Relaxed structures: V2WMo2

In V2WMo2, every Mo atom was replaced by Ti, Nb or Ta. Each began in the structure of V2WMo2, and the atoms and the lattice relaxed within its symmetry.

V2WTi2 (R-3m), relaxed in PBEsol:
{"group": "R-3m", "cell": {"a": 4.42, "c": 12.979}, "sites": [["Ti", "6c", 0, 0, 0.207], ["V", "6c", 0, 0, 0.4062], ["W", "3a", 0, 0, 0]]}

V2WTa2 (R-3m), relaxed in PBEsol:
{"group": "R-3m", "cell": {"a": 4.431, "c": 13.533}, "sites": [["Ta", "6c", 0, 0, 0.2035], ["V", "6c", 0, 0, 0.3997], ["W", "3a", 0, 0, 0]]}

V2WTa2 (R-3m), held on the lattice of V2WMo2, relaxed in r2SCAN:
{"group": "R-3m", "cell": {"a": 4.349, "c": 13.419}, "sites": [["Ta", "6c", 0, 0, 0.2043], ["V", "6c", 0, 0, 0.4002], ["W", "3a", 0, 0, 0]]}

V2WTa2 (R-3m), held on the lattice of V2WMo2, relaxed in PBEsol:
{"group": "R-3m", "cell": {"a": 4.324, "c": 13.317}, "sites": [["Ta", "6c", 0, 0, 0.2042], ["V", "6c", 0, 0, 0.4], ["W", "3a", 0, 0, 0]]}
